Relaxed structures: ZnTiO3

In ZnTiO3, one Ti atom in 8 was replaced by V, Zr or Bi. All runs used one cell of 40 atoms, in which the atoms and the lattice relaxed.

V substituting for Ti in ZnTiO3 (R3c), 1 in 8, spin-polarized, relaxed in r2SCAN (doubtful: the run may have ended in a false, metastable or unconverged electronic or spin state):
{"group": "R3", "cell": {"a": 10.154, "c": 13.719}, "sites": [["O", "9b", 0.0047, 0.3163, 0.9508], ["O", "9b", 0.0052, 0.6882, 0.4499], ["O", "9b", 0.0052, 0.1884, 0.4505], ["O", "9b", 0.0057, 0.8169, 0.9504], ["O", "9b", 0.0159, 0.8543, 0.6168], ["O", "9b", 0.0173, 0.1608, 0.1183], ["O", "9b", 0.1689, 0.1477, 0.2834], ["O", "9b", 0.1717, 0.0211, 0.7838], ["Ti", "3a", 0, 0, 0.7211], ["Ti", "9b", 0, 0.5003, 0.2207], ["Ti", "9b", 0.1664, 0.3334, 0.054], ["V", "3a", 0, 0, 0.2191], ["Zn", "3a", 0, 0, 0.0005], ["Zn", "3a", 0, 0, 0.5002], ["Zn", "9b", 0.0012, 0.5007, 0.9997], ["Zn", "9b", 0.1672, 0.8328, 0.8339]]}

V substituting for Ti in ZnTiO3 (R3c), 1 in 8, spin-polarized, relaxed in PBEsol:
{"group": "R3", "cell": {"a": 10.13, "c": 13.68}, "sites": [["O", "9b", 0.0046, 0.316, 0.9511], ["O", "9b", 0.0053, 0.6884, 0.4502], ["O", "9b", 0.0054, 0.1887, 0.4507], ["O", "9b", 0.0059, 0.8167, 0.9506], ["O", "9b", 0.0159, 0.8545, 0.6171], ["O", "9b", 0.0177, 0.1606, 0.1188], ["O", "9b", 0.1685, 0.147, 0.2835], ["O", "9b", 0.1717, 0.0213, 0.7841], ["Ti", "3a", 0, 0, 0.7207], ["Ti", "9b", 0.0001, 0.5004, 0.2202], ["Ti", "9b", 0.1663, 0.3334, 0.0536], ["V", "3a", 0, 0, 0.2185], ["Zn", "3a", 0, 0, 0], ["Zn", "3a", 0, 0, 0.4999], ["Zn", "9b", 0.0013, 0.5008, 0.9993], ["Zn", "9b", 0.1671, 0.3344, 0.8335]]}

V substituting for Ti in ZnTiO3 (R3c), 1 in 8, spin-polarized, relaxed in r2SCAN+rVV10 (doubtful: the run may have ended in a false, metastable or unconverged electronic or spin state):
{"group": "R3", "cell": {"a": 10.134, "c": 13.656}, "sites": [["O", "9b", 0.0049, 0.3164, 0.951], ["O", "9b", 0.0055, 0.6883, 0.4502], ["O", "9b", 0.0055, 0.1886, 0.4507], ["O", "9b", 0.0059, 0.817, 0.9506], ["O", "9b", 0.0157, 0.8544, 0.617], ["O", "9b", 0.0173, 0.1606, 0.1186], ["O", "9b", 0.1691, 0.1477, 0.2836], ["O", "9b", 0.1719, 0.0211, 0.784], ["Ti", "3a", 0, 0, 0.7208], ["Ti", "9b", 0, 0.5003, 0.2204], ["Ti", "9b", 0.1664, 0.3334, 0.0537], ["V", "3a", 0, 0, 0.2188], ["Zn", "3a", 0, 0, 0.0001], ["Zn", "3a", 0, 0, 0.4998], ["Zn", "9b", 0.0012, 0.5007, 0.9992], ["Zn", "9b", 0.1672, 0.3345, 0.8335]]}

Zr substituting for Ti in ZnTiO3 (R3c), 1 in 8, relaxed in r2SCAN:
{"group": "R3", "cell": {"a": 10.22, "c": 13.853}, "sites": [["O", "9b", 0.0025, 0.8173, 0.95], ["O", "9b", 0.0038, 0.6867, 0.4528], ["O", "9b", 0.0048, 0.1872, 0.45], ["O", "9b", 0.0058, 0.3182, 0.9483], ["O", "9b", 0.013, 0.1646, 0.1132], ["O", "9b", 0.0184, 0.8568, 0.6175], ["O", "9b", 0.172, 0.6886, 0.9536], ["O", "9b", 0.1721, 0.0238, 0.7827], ["Ti", "3a", 0, 0, 0.7205], ["Ti", "9b", 0.0003, 0.4998, 0.2219], ["Ti", "9b", 0.1661, 0.8286, 0.0543], ["Zn", "3a", 0, 0, 0.5019], ["Zn", "3a", 0, 0, 0.9957], ["Zn", "9b", 0.0054, 0.5022, 0.501], ["Zn", "9b", 0.1674, 0.3374, 0.3353], ["Zr", "3a", 0, 0, 0.2166]]}

Zr substituting for Ti in ZnTiO3 (R3c), 1 in 8, relaxed in PBEsol:
{"group": "R3", "cell": {"a": 10.195, "c": 13.818}, "sites": [["O", "9b", 0.0027, 0.8171, 0.9504], ["O", "9b", 0.0039, 0.687, 0.4531], ["O", "9b", 0.005, 0.1876, 0.4503], ["O", "9b", 0.006, 0.3181, 0.9486], ["O", "9b", 0.0129, 0.1646, 0.1132], ["O", "9b", 0.0185, 0.857, 0.6177], ["O", "9b", 0.1722, 0.024, 0.783], ["O", "9b", 0.1723, 0.6886, 0.9536], ["Ti", "3a", 0, 0, 0.7201], ["Ti", "9b", 0.0004, 0.4998, 0.2216], ["Ti", "9b", 0.1661, 0.8285, 0.054], ["Zn", "3a", 0, 0, 0.5015], ["Zn", "3a", 0, 0, 0.9952], ["Zn", "9b", 0.0054, 0.5022, 0.5008], ["Zn", "9b", 0.1672, 0.3373, 0.335], ["Zr", "3a", 0, 0, 0.216]]}

Zr substituting for Ti in ZnTiO3 (R3c), 1 in 8, relaxed in r2SCAN+rVV10:
{"group": "R3", "cell": {"a": 10.2, "c": 13.791}, "sites": [["O", "9b", 0.0028, 0.8174, 0.9503], ["O", "9b", 0.0041, 0.6869, 0.453], ["O", "9b", 0.0051, 0.1873, 0.4502], ["O", "9b", 0.0062, 0.3185, 0.9485], ["O", "9b", 0.0125, 0.1643, 0.1132], ["O", "9b", 0.0183, 0.8569, 0.6177], ["O", "9b", 0.1716, 0.6884, 0.9536], ["O", "9b", 0.1723, 0.0239, 0.783], ["Ti", "3a", 0, 0, 0.7202], ["Ti", "9b", 0.0003, 0.4998, 0.2217], ["Ti", "9b", 0.166, 0.8288, 0.054], ["Zn", "3a", 0, 0, 0.5014], ["Zn", "3a", 0, 0, 0.9954], ["Zn", "9b", 0.0054, 0.5023, 0.5006], ["Zn", "9b", 0.1674, 0.3375, 0.335], ["Zr", "3a", 0, 0, 0.2167]]}

Zr substituting for Ti in ZnTiO3 (R3c), 1 in 8, relaxed in HSE06:
{"group": "R3", "cell": {"a": 10.217, "c": 13.833}, "sites": [["O", "9b", 0.0017, 0.8157, 0.9502], ["O", "9b", 0.0032, 0.6878, 0.453], ["O", "9b", 0.0043, 0.1882, 0.4501], ["O", "9b", 0.0051, 0.3166, 0.9484], ["O", "9b", 0.0147, 0.1651, 0.1136], ["O", "9b", 0.0201, 0.8579, 0.6177], ["O", "9b", 0.1715, 0.0249, 0.7829], ["O", "9b", 0.1738, 0.6899, 0.954], ["Ti", "3a", 0, 0, 0.7204], ["Ti", "9b", 0.0003, 0.4998, 0.2219], ["Ti", "9b", 0.1662, 0.8284, 0.0542], ["Zn", "3a", 0, 0, 0.5014], ["Zn", "3a", 0, 0, 0.9951], ["Zn", "9b", 0.0055, 0.5022, 0.5005], ["Zn", "9b", 0.1675, 0.3373, 0.3348], ["Zr", "3a", 0, 0, 0.2162]]}

Bi substituting for Ti in ZnTiO3 (R3c), 1 in 8, spin-polarized, relaxed in r2SCAN:
{"group": "R3", "cell": {"a": 10.272, "c": 13.917}, "sites": [["Bi", "3a", 0, 0, 0.2198], ["O", "9b", 0.0034, 0.6867, 0.4543], ["O", "9b", 0.0042, 0.1853, 0.4485], ["O", "9b", 0.0066, 0.3189, 0.947], ["O", "9b", 0.0086, 0.1657, 0.1104], ["O", "9b", 0.0207, 0.8591, 0.6176], ["O", "9b", 0.1515, 0.6671, 0.6165], ["O", "9b", 0.1569, 0.687, 0.9536], ["O", "9b", 0.1723, 0.0248, 0.782], ["Ti", "3a", 0, 0, 0.7201], ["Ti", "9b", 0.1655, 0.8272, 0.0558], ["Ti", "9b", 0.1666, 0.3337, 0.5557], ["Zn", "3a", 0, 0, 0.503], ["Zn", "3a", 0, 0, 0.9967], ["Zn", "9b", 0.0088, 0.5046, 0.5018], ["Zn", "9b", 0.1673, 0.3419, 0.3358]]}

Bi substituting for Ti in ZnTiO3 (R3c), 1 in 8, spin-polarized, relaxed in PBEsol:
{"group": "R3", "cell": {"a": 10.25, "c": 13.884}, "sites": [["Bi", "3a", 0, 0, 0.2193], ["O", "9b", 0.0033, 0.6871, 0.4547], ["O", "9b", 0.0045, 0.1858, 0.449], ["O", "9b", 0.0068, 0.3185, 0.9473], ["O", "9b", 0.0078, 0.1659, 0.1101], ["O", "9b", 0.021, 0.8594, 0.6179], ["O", "9b", 0.151, 0.6668, 0.6168], ["O", "9b", 0.1563, 0.6868, 0.9536], ["O", "9b", 0.1725, 0.0254, 0.7823], ["Ti", "3a", 0, 0, 0.7197], ["Ti", "9b", 0.1657, 0.8274, 0.0555], ["Ti", "9b", 0.1666, 0.3336, 0.5553], ["Zn", "3a", 0, 0, 0.5026], ["Zn", "3a", 0, 0, 0.9962], ["Zn", "9b", 0.0093, 0.5051, 0.5017], ["Zn", "9b", 0.167, 0.3421, 0.3355]]}

Bi substituting for Ti in ZnTiO3 (R3c), 1 in 8, spin-polarized, relaxed in r2SCAN+rVV10:
{"group": "R3", "cell": {"a": 10.252, "c": 13.846}, "sites": [["Bi", "3a", 0, 0, 0.2204], ["O", "9b", 0.0039, 0.6871, 0.4544], ["O", "9b", 0.0045, 0.1855, 0.4486], ["O", "9b", 0.0071, 0.3191, 0.9472], ["O", "9b", 0.0083, 0.1652, 0.1106], ["O", "9b", 0.0207, 0.8593, 0.6179], ["O", "9b", 0.1513, 0.6668, 0.6169], ["O", "9b", 0.1561, 0.6868, 0.9533], ["O", "9b", 0.1725, 0.0248, 0.7823], ["Ti", "3a", 0, 0, 0.7199], ["Ti", "9b", 0.1653, 0.8276, 0.0555], ["Ti", "9b", 0.1666, 0.3338, 0.5554], ["Zn", "3a", 0, 0, 0.5026], ["Zn", "3a", 0, 0, 0.9967], ["Zn", "9b", 0.0086, 0.5047, 0.5013], ["Zn", "9b", 0.1673, 0.342, 0.3355]]}
